HfZr7C2N6 (Pm)

This crystal was built from Hf4CN3 (R-3m) by replacing 87.5% of the Hf by Zr in an ordered pattern.

We optimised the atoms and lattice with plane-wave r2SCAN in VASP, keeping the symmetry. For comparison we relaxed it with PBEsol (VASP) and the machine-learned potential PET-OMAD-S.

Computing times, on virtual CPUs of a shared Intel Xeon server
Method | k-points | One run
r2SCAN (VASP) | 9×6×3 | 2.6 min on 8 CPUs
PBEsol (VASP) | 9×6×3 | 2.8 min on 4 CPUs
revTPSS (VASP) | 9×6×3 | 10 min on 4 CPUs
PET-OMAD-S | n/a | under 1 s on 1 CPU
One run is the wall time to compute the 16-atom cell from scratch, at fixed geometry with those k-points, plus any analysis of its bands, orbitals and charges, which differs between methods.

The formation energy's elemental references include diamond-cubic C. The density of states is a broadened average over interpolated bands, and can be 20% or more from the value at the Fermi level itself.

The crystal is monoclinic (Pm). Its primitive cell in extended XYZ format, in Å:
16
Lattice="1.6308 -2.8246 0 4.8956 2.8265 0.0024 1.6357 0.9444 10.6427" pbc="T T T"
C 4.893 2.825 0.007
C 3.265 0.002 0.009
N 1.603 0.925 2.728
N 4.922 0.959 2.75
N 3.305 1.908 5.297
N 6.493 1.865 5.281
N 3.266 0.003 7.936
N 4.9 2.829 7.933
Zr 3.261 0 4.032
Zr 1.645 0.95 6.615
Zr 4.891 0.941 6.63
Zr 6.531 1.888 9.319
Zr 3.266 1.886 9.324
Zr 3.262 1.883 1.327
Zr 1.633 -0.94 1.321
Hf 4.898 2.828 4.011

Method | Formation energy (eV/atom) | Volume per atom (Å³) | Bulk modulus (GPa) | Density of states within 0.4 eV of E_F (states/eV per atom)
r2SCAN | −1.792 | 12.26 | n/a | 0.28
PBEsol | −1.735 | 12.00 | n/a | 0.28
PET-OMAD-S | −1.745 | 11.97 | 233 | n/a

It has no band gap in r2SCAN, and the states at the Fermi level are mainly Zr d.

At 0 K, PET-OMAD-S finds no imaginary vibration in a supercell of 32 atoms.